Relaxed structures from a DFT study of interstitial Al in GeO2 (P3121)

They can include metastable forms and reference structures, such as a clean host or a free molecule. Learned potentials proposed many of the starting structures, and made any amorphous part.

A periodic cell (AlGe24O48, charge +3), relaxed in r2SCAN:
73
Lattice="-4.9875 -8.6387 0 -9.9751 0 0 0 0 -11.3487" pbc="T T T"
Ge -3.701 -6.37 -11.338
Ge -8.236 -6.179 -11.305
Ge -5.958 -1.911 -11.327
O -4.173 -4.776 -10.807
O -8.957 -4.68 -10.782
O -1.685 -0.458 -10.773
Al -10.593 -7.295 -10.664
O -6.483 -0.272 -10.596
O -8.778 -7.44 -10.078
O -11.269 -3.207 -10.056
O -13.854 -7.475 -9.971
O -6.269 -3.02 -10.01
Ge -10.127 -4.39 -9.479
Ge -5.267 -4.369 -9.463
Ge -2.736 -0.158 -9.408
Ge -7.886 -0.139 -9.341
O -10.908 -6.063 -9.233
O -6.374 -5.694 -9.062
O -8.804 -1.562 -8.991
O -3.889 -1.393 -8.973
O -11.816 -8.327 -8.007
O -6.83 -8.264 -8.01
O -4.3 -4.014 -8.036
O -9.362 -4.081 -7.942
Ge -6.222 -6.672 -7.567
Ge -11.123 -6.796 -7.498
Ge -8.676 -2.512 -7.469
Ge -3.701 -2.436 -7.528
O -4.54 -6.891 -7.097
O -1.998 -2.566 -7.108
O -6.987 -2.688 -7.048
O -9.49 -7.012 -6.94
O -12.035 -5.805 -6.4
O -7.033 -5.909 -6.207
O -9.492 -1.652 -6.178
O -4.509 -1.669 -6.172
Ge -3.695 -6.106 -5.76
Ge -6.178 -1.906 -5.677
Ge -1.211 -1.825 -5.71
Ge -8.661 -6.175 -5.602
O -6.809 -0.303 -5.296
O -1.839 -0.242 -5.252
O -9.314 -4.594 -5.192
O -4.253 -4.524 -5.237
O -13.705 -7.122 -4.308
O -6.352 -2.898 -4.225
O -11.313 -2.815 -4.245
O -8.807 -7.162 -4.128
Ge -12.734 -8.522 -3.868
Ge -7.79 -8.581 -3.807
Ge -5.243 -4.198 -3.805
Ge -10.208 -4.084 -3.761
O -6.225 -5.614 -3.399
O -3.821 -1.276 -3.294
O -11.293 -5.368 -3.159
O -8.811 -1.137 -3.248
O -11.585 -8.18 -2.54
O -6.759 -8.248 -2.397
O -4.279 -3.884 -2.353
O -9.123 -3.812 -2.393
Ge -5.944 -6.735 -2.093
Ge -11.068 -6.617 -2.004
Ge -3.55 -2.341 -1.918
Ge -8.531 -2.226 -1.891
O -4.292 -6.978 -1.523
O -1.877 -2.624 -1.441
O -6.841 -2.343 -1.418
O -9.629 -6.945 -0.924
O -6.664 -6.024 -0.595
O -4.306 -1.614 -0.463
O -11.894 -6.386 -0.35
O -9.356 -1.674 -0.422
Ge -11.036 -2.002 -0.008

A periodic cell (AlGe24O48, charge +1), relaxed in r2SCAN:
73
Lattice="-4.9875 -8.6387 0 -9.9751 0 0 0 0 -11.3487" pbc="T T T"
Ge -3.977 -6.251 -11.31
Ge -11.088 -1.956 -11.261
Ge -6.018 -1.747 -11.327
O -9.66 -5.028 -10.912
O -1.757 -0.393 -10.857
Al -10.485 -6.832 -10.732
O -6.519 -0.114 -10.67
O -4 -4.604 -10.622
O -8.886 -7.357 -10.173
O -14.005 -7.467 -9.986
O -6.252 -2.86 -9.987
O -11.262 -2.98 -9.814
Ge -7.837 -8.583 -9.545
Ge -10.237 -4.335 -9.403
Ge -5.21 -4.175 -9.409
Ge -7.868 -0.002 -9.42
O -11.062 -5.941 -9.032
O -6.342 -5.467 -9.009
O -8.724 -1.481 -9.037
O -3.792 -1.331 -8.971
O -6.859 -8.133 -8.139
O -11.882 -8.311 -7.982
O -9.193 -4.045 -8.029
O -4.292 -3.864 -7.934
Ge -6.214 -6.581 -7.649
Ge -8.545 -2.456 -7.565
Ge -3.567 -2.315 -7.526
Ge -11.139 -6.82 -7.433
O -4.534 -6.822 -7.151
O -6.873 -2.701 -7.094
O -1.902 -2.629 -7.044
O -9.495 -7.067 -6.895
O -12.011 -5.944 -6.2
O -7.008 -5.916 -6.208
O -9.362 -1.727 -6.185
O -4.402 -1.604 -6.136
Ge -3.725 -6.187 -5.726
Ge -11.038 -1.916 -5.666
Ge -6.077 -1.918 -5.721
Ge -8.613 -6.254 -5.585
O -6.823 -0.368 -5.34
O -1.697 -0.323 -5.264
O -9.365 -4.734 -5.099
O -4.187 -4.594 -5.147
O -13.89 -7.361 -4.4
O -6.279 -2.894 -4.256
O -11.234 -2.881 -4.197
O -8.613 -7.226 -4.111
Ge -7.824 -0.049 -3.931
Ge -7.562 -8.603 -3.775
Ge -5.209 -4.198 -3.765
Ge -10.324 -4.293 -3.685
O -6.159 -5.616 -3.31
O -8.858 -1.351 -3.329
O -3.629 -1.267 -3.256
O -11.538 -5.449 -3.152
O -11.702 -8.306 -2.615
O -6.412 -8.279 -2.462
O -9.194 -3.953 -2.321
O -4.293 -3.833 -2.304
Ge -5.557 -6.778 -2.12
Ge -11.638 -6.692 -1.904
Ge -8.6 -2.317 -1.878
O -13.743 -6.783 -1.776
Ge -3.535 -2.314 -1.849
O -6.919 -2.403 -1.356
O -1.906 -2.702 -1.307
O -9.954 -6.93 -1.176
Ge -8.433 -5.806 -0.827
O -4.362 -1.53 -0.488
O -5.779 -6.3 -0.429
O -9.409 -1.724 -0.427
O -12.071 -6.261 -0.173

A periodic cell (AlGe24O48, charge +2, atomic moments summing to 0.8 μB), relaxed in r2SCAN:
73
Lattice="-4.9875 -8.6387 0 -9.9751 0 0 0 0 -11.3487" pbc="T T T"
Ge -3.719 -6.31 -11.341
Ge -11.046 -2.007 -11.31
Ge -5.956 -1.789 -11.326
O -9.446 -4.977 -10.922
O -4.09 -4.7 -10.758
O -1.671 -0.434 -10.817
Al -10.502 -7.078 -10.689
O -6.425 -0.147 -10.572
O -8.714 -7.321 -10.18
O -13.893 -7.462 -10.008
O -6.256 -2.934 -10.03
O -11.3 -3.1 -9.921
Ge -5.235 -4.266 -9.465
Ge -2.739 -0.021 -9.49
Ge -10.208 -4.388 -9.449
Ge -7.855 -0.066 -9.365
O -11.005 -6.051 -9.128
O -6.365 -5.541 -9.015
O -8.748 -1.521 -9.031
O -3.855 -1.275 -8.972
O -6.803 -8.181 -8.078
O -9.276 -4.066 -8.004
O -4.267 -3.9 -8.04
O -11.901 -8.331 -7.926
Ge -6.199 -6.602 -7.603
Ge -8.624 -2.482 -7.526
Ge -3.656 -2.325 -7.546
Ge -11.145 -6.82 -7.443
O -4.509 -6.808 -7.148
O -6.95 -2.69 -7.053
O -1.973 -2.549 -7.086
O -9.488 -7.027 -6.94
O -12.011 -5.849 -6.283
O -7.002 -5.931 -6.185
O -9.446 -1.667 -6.202
O -4.49 -1.607 -6.171
Ge -3.71 -6.105 -5.743
Ge -6.156 -1.887 -5.686
Ge -1.151 -1.85 -5.69
Ge -8.636 -6.209 -5.608
O -6.834 -0.306 -5.292
O -9.3 -4.634 -5.191
O -4.26 -4.528 -5.203
O -1.775 -0.266 -5.237
O -13.835 -7.195 -4.352
O -11.273 -2.861 -4.244
O -6.326 -2.866 -4.224
O -8.763 -7.2 -4.143
Ge -12.828 -8.566 -3.896
Ge -7.711 -8.579 -3.784
Ge -5.252 -4.186 -3.777
Ge -10.196 -4.156 -3.749
O -6.246 -5.574 -3.32
O -3.743 -1.278 -3.279
O -8.878 -1.209 -3.281
O -11.298 -5.436 -3.189
O -11.726 -8.226 -2.553
O -6.657 -8.232 -2.403
O -9.089 -3.851 -2.403
O -4.275 -3.868 -2.337
Ge -11.147 -6.687 -2.001
Ge -5.857 -6.713 -2.039
Ge -3.528 -2.339 -1.891
Ge -8.547 -2.247 -1.889
O -4.15 -6.907 -1.6
O -1.868 -2.665 -1.394
O -6.852 -2.282 -1.401
O -9.711 -7.163 -1.048
O -4.287 -1.6 -0.454
O -6.362 -6.168 -0.399
O -9.361 -1.735 -0.406
O -11.905 -6.309 -0.344
Ge -8.197 -6.125 -0.302

A periodic cell (AlGe24O48, charge +3), relaxed in r2SCAN:
73
Lattice="-4.9875 -8.6387 0 -9.9751 0 0 0 0 -11.3487" pbc="T T T"
Al -14.884 -8.511 -11.344
Ge -13.522 -6.146 -11.345
Ge -6.055 -1.944 -11.345
O -6.712 -0.38 -10.855
O -9.283 -4.665 -10.846
O -4.214 -4.661 -10.8
O -1.536 -0.448 -10.771
O -13.803 -7.604 -10.208
O -8.745 -7.333 -9.994
O -11.348 -3.107 -9.889
O -6.289 -2.978 -9.939
Ge -7.719 -8.6 -9.382
Ge -10.249 -4.413 -9.386
Ge -5.269 -4.294 -9.391
Ge -7.591 -0.108 -9.355
O -11.273 -5.777 -8.967
O -6.223 -5.713 -9.003
O -8.77 -1.355 -8.988
O -3.695 -1.368 -9.03
O -6.622 -8.267 -8.067
O -11.669 -8.301 -7.957
O -9.248 -3.988 -8.012
O -4.222 -3.942 -8.033
Ge -3.581 -2.375 -7.554
Ge -11.034 -6.715 -7.475
Ge -6.05 -6.682 -7.521
Ge -8.615 -2.413 -7.542
O -9.345 -6.921 -7.056
O -4.353 -6.897 -7.106
O -6.915 -2.582 -7.125
O -1.907 -2.604 -7.085
O -9.401 -1.673 -6.156
O -4.435 -1.616 -6.212
O -11.86 -5.979 -6.114
O -6.875 -5.976 -6.142
Ge -3.577 -6.195 -5.675
Ge -6.106 -1.874 -5.719
Ge -1.105 -1.907 -5.675
Ge -8.547 -6.219 -5.633
O -4.228 -4.617 -5.237
O -6.728 -0.303 -5.21
O -1.736 -0.333 -5.193
O -9.16 -4.643 -5.14
O -11.283 -2.951 -4.265
O -6.312 -2.92 -4.299
O -8.757 -7.275 -4.227
O -13.773 -7.219 -4.244
Ge -5.281 -4.274 -3.877
Ge -12.738 -8.58 -3.83
Ge -10.244 -4.286 -3.798
Ge -2.772 -0.022 -3.808
O -6.325 -5.626 -3.396
O -11.281 -5.625 -3.319
O -3.818 -1.358 -3.341
O -8.838 -1.228 -3.282
O -6.765 -8.272 -2.361
O -11.809 -8.247 -2.351
O -4.352 -4.008 -2.385
O -9.317 -3.883 -2.322
Ge -11.062 -6.709 -1.962
Ge -6.267 -6.63 -1.993
Ge -3.686 -2.438 -1.968
Ge -8.579 -2.346 -1.968
O -2.006 -2.737 -1.462
O -9.412 -6.936 -1.415
O -6.968 -2.603 -1.36
O -4.672 -7.122 -1.131
O -11.907 -5.981 -0.552
O -9.596 -1.556 -0.576
O -6.951 -5.993 -0.502
O -4.388 -1.73 -0.508
Ge -8.632 -6.214 -0.011
Ge -1.273 -2.2 0

A periodic cell (AlGe24O48, charge +1), relaxed in r2SCAN:
73
Lattice="-4.9875 -8.6387 0 -9.9751 0 0 0 0 -11.3487" pbc="T T T"
Ge -8.559 -6.277 -11.316
Ge -6.163 -1.877 -11.257
O -4.372 -4.568 -10.957
O -9.194 -4.681 -10.925
O -1.817 -0.321 -10.93
O -6.777 -0.281 -10.824
O -13.919 -7.17 -9.999
O -11.145 -2.836 -9.991
O -8.793 -7.308 -9.901
O -6.261 -2.847 -9.762
Ge -12.817 -8.43 -9.499
Ge -10.144 -4.194 -9.524
Ge -2.745 -0.011 -9.46
Ge -5.219 -4.251 -9.436
O -6.286 -5.562 -8.946
O -11.301 -5.383 -8.947
O -3.706 -1.377 -8.898
O -8.807 -1.148 -8.91
O -8.986 -3.893 -8.206
O -6.704 -8.249 -8.078
O -11.833 -7.977 -8.113
O -4.053 -4.042 -8.126
Ge -8.391 -2.336 -7.701
Ge -6.072 -6.681 -7.599
Ge -11.128 -6.444 -7.569
Ge -3.369 -2.518 -7.561
O -9.435 -6.702 -7.151
O -1.644 -2.714 -7.168
O -4.412 -6.951 -7.068
O -6.87 -2.322 -6.798
Ge -5.436 -0.697 -6.483
O -6.885 -6.018 -6.173
O -11.944 -5.938 -6.081
O -4.109 -1.94 -6.08
O -9.209 -2.004 -6.044
Ge -8.542 -6.276 -5.681
Ge -3.668 -6.203 -5.65
Ge -10.983 -2.071 -5.654
O -4.372 -4.682 -5.163
O -9.169 -4.745 -5.073
Al -7.58 -2.181 -5.075
O -1.554 -0.484 -5.144
O -6.77 -0.575 -4.95
O -8.791 -7.549 -4.479
O -13.813 -7.302 -4.255
O -11.27 -3.103 -4.258
O -6.729 -3.282 -4.097
Ge -5.459 -4.395 -3.791
Ge -2.713 -0.151 -3.83
Ge -10.278 -4.454 -3.728
Ge -12.711 -8.499 -3.64
O -6.337 -5.877 -3.369
O -8.577 -1.48 -3.44
O -11.281 -5.813 -3.261
O -3.829 -1.407 -3.325
O -6.76 -8.415 -2.375
O -4.434 -3.994 -2.391
O -9.31 -4.008 -2.321
O -11.821 -8.275 -2.163
Ge -6.133 -6.832 -1.916
Ge -8.611 -2.457 -1.9
Ge -3.754 -2.448 -1.9
Ge -11.109 -6.708 -1.737
O -4.429 -6.952 -1.462
O -2.085 -2.723 -1.382
O -9.428 -6.973 -1.346
O -7.018 -2.693 -1.221
O -9.536 -1.547 -0.714
O -6.897 -6.097 -0.5
O -4.527 -1.662 -0.51
O -11.973 -5.92 -0.425
Ge -3.717 -6.133 -0.072
Ge -1.192 -1.873 -0.124

A periodic cell (AlGe24O48, charge +1), relaxed in r2SCAN:
73
Lattice="-4.9875 -8.6387 0 -9.9751 0 0 0 0 -11.3487" pbc="T T T"
Ge -13.58 -6.329 -11.267
Ge -1.523 -1.928 -11.286
O -6.767 -0.451 -10.968
O -4.244 -4.765 -10.833
O -9.083 -4.49 -10.66
Al -8.146 -2.817 -10.745
O -1.571 -0.279 -10.605
O -6.399 -3.06 -10.302
O -8.81 -7.178 -9.986
O -11.551 -3.161 -9.971
O -13.759 -7.428 -9.884
Ge -5.351 -4.273 -9.565
Ge -7.637 -0.085 -9.517
Ge -7.772 -8.49 -9.397
Ge -10.449 -4.366 -9.388
O -8.463 -1.714 -9.16
O -11.303 -5.836 -9.009
O -6.365 -5.6 -8.982
O -3.916 -1.14 -8.992
O -4.429 -3.788 -8.143
O -11.776 -8.415 -8.005
O -9.404 -3.993 -8.014
O -6.849 -8.149 -7.934
Ge -3.771 -2.247 -7.628
Ge -11.117 -6.838 -7.543
Ge -6.121 -6.598 -7.541
Ge -8.651 -2.489 -7.5
O -2.085 -2.492 -7.161
O -9.43 -7.037 -7.101
O -4.445 -6.867 -7.09
O -7.031 -2.757 -6.91
O -9.556 -1.575 -6.321
O -11.908 -6.071 -6.171
O -6.96 -5.9 -6.15
O -4.56 -1.592 -6.187
Ge -1.243 -1.847 -5.757
Ge -8.63 -6.242 -5.734
Ge -3.618 -6.22 -5.672
Ge -6.178 -1.927 -5.586
O -9.38 -4.695 -5.359
O -4.221 -4.617 -5.258
O -1.712 -0.262 -5.161
O -6.957 -0.417 -5.136
O -11.397 -3.004 -4.423
O -8.807 -7.222 -4.271
O -13.819 -7.21 -4.228
O -6.175 -2.898 -4.113
Ge -10.359 -4.358 -3.938
Ge -7.727 -8.516 -3.777
Ge -5.104 -4.257 -3.771
Ge -12.87 -8.596 -3.701
O -11.403 -5.646 -3.333
O -6.161 -5.56 -3.252
O -3.688 -1.289 -3.307
O -9.093 -1.118 -3.159
O -9.255 -3.959 -2.625
O -3.953 -3.947 -2.456
O -11.725 -8.259 -2.38
O -6.817 -8.139 -2.314
Ge -3.117 -2.439 -2.096
Ge -11.143 -6.653 -1.903
Ge -6.055 -6.623 -1.86
Ge -9.219 -2.345 -1.901
O -11.295 -2.436 -1.766
O -9.448 -6.731 -1.407
O -4.426 -7.014 -1.329
O -7.578 -2.647 -1.108
Ge -5.902 -1.742 -0.663
O -11.925 -6.006 -0.457
O -6.904 -5.86 -0.491
O -3.322 -1.996 -0.389
O -9.63 -1.936 -0.142
Ge -8.563 -6.126 -0.014

A periodic cell (AlGe24O48, charge +3), relaxed in r2SCAN:
73
Lattice="-4.9875 -8.6387 0 -9.9751 0 0 0 0 -11.3487" pbc="T T T"
Ge -8.414 -6.271 -11.31
Ge -6.082 -1.944 -11.303
O -1.719 -0.382 -10.974
O -9.082 -4.678 -10.944
O -4.225 -4.597 -10.864
O -6.653 -0.343 -10.768
O -11.103 -2.919 -9.994
O -8.667 -7.271 -9.872
O -13.666 -7.13 -9.86
O -6.285 -2.939 -9.839
Ge -10.079 -4.266 -9.57
Ge -2.694 -0.061 -9.553
Ge -12.762 -8.564 -9.508
Ge -5.23 -4.313 -9.437
O -3.76 -1.39 -9.09
O -6.263 -5.662 -8.989
O -11.109 -5.59 -8.967
O -8.86 -1.179 -8.929
O -9.02 -3.95 -8.158
O -6.703 -8.382 -8.108
O -4.225 -3.95 -8.014
O -11.772 -8.167 -7.949
Ge -8.51 -2.36 -7.696
Ge -3.521 -2.383 -7.65
Ge -6.16 -6.783 -7.634
Ge -11.245 -6.437 -7.48
O -1.865 -2.651 -7.096
O -4.528 -6.976 -6.988
O -6.94 -2.081 -6.854
O -9.89 -7.345 -6.662
Ge -5.834 -0.509 -6.624
O -4.358 -1.404 -6.391
O -7.159 -6.106 -6.34
O -12.133 -5.769 -6.151
O -9.276 -2.023 -6.045
Ge -3.839 -6.07 -5.645
Ge -11.072 -2.028 -5.642
Ge -8.651 -6.475 -5.543
O -9.409 -4.917 -5.258
O -4.54 -4.544 -5.199
Al -7.651 -2.029 -5.052
O -6.808 -0.371 -5.093
O -1.608 -0.43 -5.147
O -11.28 -3.076 -4.254
O -8.735 -7.506 -4.152
O -13.812 -7.148 -4.219
O -6.841 -3.242 -4.186
Ge -10.285 -4.444 -3.784
Ge -5.56 -4.318 -3.754
Ge -2.62 -0.155 -3.696
Ge -12.676 -8.302 -3.617
O -8.492 -1.312 -3.482
O -6.306 -5.869 -3.34
O -3.705 -1.48 -3.335
O -11.242 -5.799 -3.219
O -9.183 -3.953 -2.499
O -4.488 -3.989 -2.381
O -6.554 -8.44 -2.33
O -11.668 -8.252 -2.212
Ge -8.534 -2.409 -1.982
Ge -5.991 -6.82 -1.889
Ge -3.686 -2.503 -1.895
Ge -10.96 -6.691 -1.709
O -4.289 -6.968 -1.394
O -2.019 -2.82 -1.391
O -9.285 -6.981 -1.329
O -6.926 -2.631 -1.342
O -9.461 -1.616 -0.721
O -6.748 -6.09 -0.468
O -4.442 -1.686 -0.515
O -11.821 -5.944 -0.37
Ge -11.098 -1.955 -0.147
Ge -3.562 -6.147 -0.008

A periodic cell (AlGe24O48, charge +2, atomic moments summing to 0.8 μB), relaxed in r2SCAN:
73
Lattice="-4.9875 -8.6387 0 -9.9751 0 0 0 0 -11.3487" pbc="T T T"
Ge -8.49 -6.26 -11.32
Ge -6.126 -1.894 -11.271
O -9.161 -4.668 -10.949
O -4.288 -4.585 -10.921
O -1.779 -0.332 -10.934
O -6.74 -0.303 -10.79
O -11.149 -2.872 -9.994
O -13.812 -7.152 -9.927
O -8.724 -7.25 -9.872
O -6.258 -2.883 -9.794
Ge -10.163 -4.252 -9.572
Ge -12.801 -8.494 -9.479
Ge -2.72 -0.001 -9.483
Ge -5.209 -4.276 -9.445
O -6.276 -5.586 -8.96
O -11.248 -5.514 -8.978
O -3.744 -1.343 -8.963
O -8.845 -1.179 -8.919
O -9.081 -3.954 -8.176
O -6.691 -8.285 -8.08
O -4.102 -3.996 -8.089
O -11.826 -8.079 -8.009
Ge -8.521 -2.381 -7.702
Ge -6.097 -6.701 -7.605
Ge -3.43 -2.446 -7.606
Ge -11.151 -6.464 -7.525
O -1.743 -2.662 -7.124
O -4.44 -6.935 -7.046
O -9.597 -7.067 -6.912
O -6.953 -2.312 -6.842
Ge -5.731 -0.781 -6.656
O -6.969 -6.026 -6.223
O -4.265 -1.735 -6.2
O -11.993 -5.861 -6.107
O -9.266 -2.007 -6.037
Ge -3.711 -6.131 -5.657
Ge -8.574 -6.339 -5.618
Ge -11.048 -2.03 -5.623
O -9.251 -4.771 -5.165
O -4.403 -4.607 -5.171
Al -7.649 -2.164 -5.053
O -6.787 -0.535 -5.087
O -1.61 -0.439 -5.134
O -8.745 -7.449 -4.27
O -13.774 -7.246 -4.263
O -11.284 -3.081 -4.24
O -6.754 -3.279 -4.146
Ge -10.274 -4.437 -3.756
Ge -5.478 -4.369 -3.775
Ge -12.648 -8.426 -3.683
Ge -2.691 -0.119 -3.747
O -8.511 -1.411 -3.474
O -6.28 -5.892 -3.361
O -3.784 -1.423 -3.325
O -11.25 -5.799 -3.249
O -9.244 -3.967 -2.403
O -4.457 -3.983 -2.376
O -6.674 -8.428 -2.33
O -11.708 -8.278 -2.233
Ge -6.059 -6.83 -1.893
Ge -3.729 -2.459 -1.894
Ge -8.58 -2.417 -1.928
Ge -11.03 -6.708 -1.741
O -4.36 -6.974 -1.419
O -2.061 -2.752 -1.383
O -9.355 -6.984 -1.335
O -6.979 -2.645 -1.272
O -9.516 -1.558 -0.718
O -6.828 -6.07 -0.491
O -4.487 -1.663 -0.501
O -11.895 -5.95 -0.412
Ge -1.175 -1.893 -0.13
Ge -3.635 -6.149 -0.039

A periodic cell (AlGe54O108, charge +3), relaxed in r2SCAN:
163
Lattice="7.4813 -4.3193 -11.3487 0 8.6387 -11.3487 7.4813 4.3193 11.3487" pbc="T T T"
O 8.009 2.614 -17.526
Ge 6.328 2.414 -17.019
O 5.754 4 -16.517
O 6.165 1.361 -15.612
O 3.676 5.681 -15.616
O 8.748 5.765 -15.649
Ge 9.732 4.388 -15.151
Ge 7.229 0.045 -15.147
Ge 4.728 4.355 -15.124
O 8.683 3.063 -14.657
O 11.207 7.32 -14.649
O 6.2 7.366 -14.632
O 8.259 0.406 -13.757
O 10.777 4.694 -13.762
O 5.701 4.751 -13.694
Ge 8.888 1.98 -13.276
Ge 11.434 6.249 -13.261
Ge 6.42 6.288 -13.255
O 5.606 1.719 -12.765
O 8.09 6.027 -12.783
O 3.097 6.237 -12.716
O 8.097 2.638 -11.838
O 10.61 6.909 -11.839
O 5.633 7.045 -11.831
Ge 6.42 2.403 -11.358
Ge 8.94 6.661 -11.371
Ge 8.748 -2.034 -11.289
Ge 4.003 6.694 -11.302
O 8.291 8.236 -10.857
O 8.333 -0.431 -10.77
O 10.76 3.861 -10.794
O 5.771 3.961 -10.843
O 13.247 8.22 -10.823
O 3.51 8.368 -10.577
O 6.218 1.323 -9.97
O 8.69 5.612 -9.977
O 8.631 -3.14 -9.916
O 13.653 5.56 -9.933
O 3.742 5.657 -9.923
Ge 7.227 -0.001 -9.431
Ge 4.753 4.272 -9.438
Ge 9.709 4.278 -9.437
Ge 7.304 8.507 -9.44
Ge 12.201 8.59 -9.45
Ge 2.128 8.513 -9.296
O 6.192 -1.357 -8.998
O 3.695 2.958 -8.959
O 8.649 2.958 -8.958
O 1.221 7.091 -8.972
O 6.145 7.292 -8.961
O 11.132 7.281 -8.972
O 8.234 0.346 -8.028
O 5.738 4.656 -8.025
O 10.7 4.662 -8.03
O 3.215 8.959 -7.985
O 8.186 9.028 -8.032
O 13.208 8.976 -8.048
Ge 6.338 -2.405 -7.579
Ge 11.329 6.235 -7.557
Ge 3.862 1.896 -7.548
Ge 8.826 1.933 -7.53
Ge 1.332 6.082 -7.486
Ge 6.347 6.226 -7.536
O 8.024 -2.641 -7.103
O 10.509 1.709 -7.065
O 13.008 6.027 -7.074
O 8.035 6.071 -7.087
O 5.524 1.661 -7.013
O 3.025 5.956 -7.032
O 5.557 10.27 -7.011
O 10.464 -1.5 -6.379
O 5.544 -1.687 -6.177
O 3.029 2.607 -6.164
O 13.017 2.602 -6.154
O 5.514 6.969 -6.175
O 10.528 6.967 -6.163
O 8.003 2.639 -6.138
Ge 3.871 -1.938 -5.693
Ge 8.834 -1.866 -5.742
Ge 1.352 2.393 -5.679
Ge 11.337 2.408 -5.669
Ge 8.856 6.749 -5.672
Ge 3.842 6.753 -5.681
Ge 6.333 2.413 -5.638
O 3.218 -0.366 -5.233
O 8.194 -0.302 -5.249
O 0.746 3.978 -5.209
O 5.677 3.984 -5.182
O 10.764 4.003 -5.208
O 3.216 8.341 -5.245
O 8.227 8.315 -5.175
O 11.162 1.346 -4.26
O 8.663 5.677 -4.279
O 1.237 1.388 -4.223
O 6.195 1.418 -4.164
O 3.703 5.77 -4.217
O 6.24 10.021 -4.213
Ge 2.237 0.001 -3.823
Ge 7.245 0.039 -3.803
Ge 12.231 0.02 -3.799
Ge 9.765 4.392 -3.808
Ge 4.764 4.458 -3.759
Ge 7.276 8.676 -3.734
O 8.773 3.001 -3.352
O 13.689 3.012 -3.316
O 11.183 7.338 -3.281
O 3.645 3.191 -3.177
O 6.218 7.361 -3.232
O 8.664 11.688 -3.239
O 3.35 0.387 -2.469
O 8.284 0.382 -2.406
O 13.305 0.357 -2.437
O 5.812 4.702 -2.363
O 10.755 4.717 -2.385
O 8.329 9.036 -2.356
Ge 9.114 1.887 -2.048
Ge 3.847 1.974 -1.987
Ge 13.896 1.932 -1.95
Ge 6.439 6.282 -1.855
Ge 11.41 6.275 -1.888
Ge 8.877 10.622 -1.846
O 10.741 1.659 -1.461
O 0.629 1.697 -1.45
O 3.076 5.997 -1.431
O 8.113 6.029 -1.401
O 5.621 10.319 -1.408
O 5.316 1.676 -0.934
O 8.301 2.598 -0.599
O 13.164 2.576 -0.472
O 10.607 6.964 -0.468
O 5.58 6.873 -0.429
O 8.077 11.265 -0.41
O 3.06 2.232 -0.331
Ge 11.479 2.361 0
Ge 6.718 2.453 -0.006
Ge 3.888 6.641 -0.007
Ge 8.938 6.702 0.011
Ge 6.39 10.97 0.043
O 10.813 3.92 0.466
O 6.022 3.951 0.546
O 8.262 8.243 0.526
Al 4.376 1.337 0.708
O 6.199 1.206 1.253
O 3.684 5.405 1.281
O 11.192 1.298 1.375
O 8.723 5.594 1.37
Ge 4.87 4.274 1.853
Ge 9.78 4.279 1.853
Ge 7.19 8.53 1.897
O 4.084 2.588 2.118
O 8.689 2.945 2.298
O 6.173 7.159 2.359
O 10.736 4.641 3.291
O 8.163 8.86 3.346
O 5.658 4.595 3.369
Ge 8.877 1.954 3.759
Ge 6.346 6.186 3.824
Ge 3.906 1.861 3.853
O 10.539 1.687 4.246
O 8.011 5.925 4.317
O 8.048 2.675 5.14
Ge 6.411 2.396 5.709
O 5.71 3.955 6.116
